Relaxed structures: TaMo

Shear strain was applied to TaMo between [100] and [010]. The strain is the decrease of the right angle between them, in hundredths of a radian. Indices refer to the conventional cell of the ordered crystal (Cmmm). On the cubic axes of the simpler crystal in which Mo and Ta aren't told apart, [010] is of the type <110> and [100] is of the type <100>. Only the atoms relaxed in the strained cells.

TaMo (Cmmm), +1.2% shear strain between [100] and [010], relaxed in PBE (VASP):
{"group": "P2/m", "cell": {"a": 2.822, "b": 4.482, "c": 2.854, "beta": 110.42}, "sites": [["Mo", "1h", 0.5, 0.5, 0.5], ["Ta", "1a", 0, 0, 0]]}

TaMo (Cmmm), +2.4% shear strain between [100] and [010], relaxed in PBE (VASP):
{"group": "P2/m", "cell": {"a": 2.806, "b": 4.482, "c": 2.87, "beta": 110.42}, "sites": [["Mo", "1h", 0.5, 0.5, 0.5], ["Ta", "1a", 0, 0, 0]]}

TaMo (Cmmm), +3.6% shear strain between [100] and [010], relaxed in PBE (VASP):
{"group": "P2/m", "cell": {"a": 2.79, "b": 4.482, "c": 2.886, "beta": 110.43}, "sites": [["Mo", "1h", 0.5, 0.5, 0.5], ["Ta", "1a", 0, 0, 0]]}
